Relaxed structures: MgHg2Zn3Te6

In MgHg2Zn3Te6, every Te atom was replaced by S or Se. Each began in the structure of MgHg2Zn3Te6, and the atoms and the lattice relaxed within its symmetry.

MgHg2Zn3Se6 (Cm), relaxed in PBEsol (Quantum ESPRESSO):
{"group": "Cm", "cell": {"a": 21.611, "b": 4.116, "c": 6.743, "beta": 90.22}, "sites": [["Hg", "2a", 0.0519, 0.5, 0.9993], ["Hg", "2a", 0.1189, 0, 0.4982], ["Mg", "2a", 0.4389, 0, 0.5014], ["Se", "2a", 0.0512, 0.5, 0.3901], ["Se", "2a", 0.1202, 0, 0.8892], ["Se", "2a", 0.2324, 0, 0.3647], ["Se", "2a", 0.2769, 0.5, 0.866], ["Se", "2a", 0.3844, 0.5, 0.3626], ["Se", "2a", 0.4346, 0, 0.8826], ["Zn", "2a", 0.2277, 0, 0.9988], ["Zn", "2a", 0.28, 0.5, 0.4984], ["Zn", "2a", 0.383, 0.5, 0.9989]]}
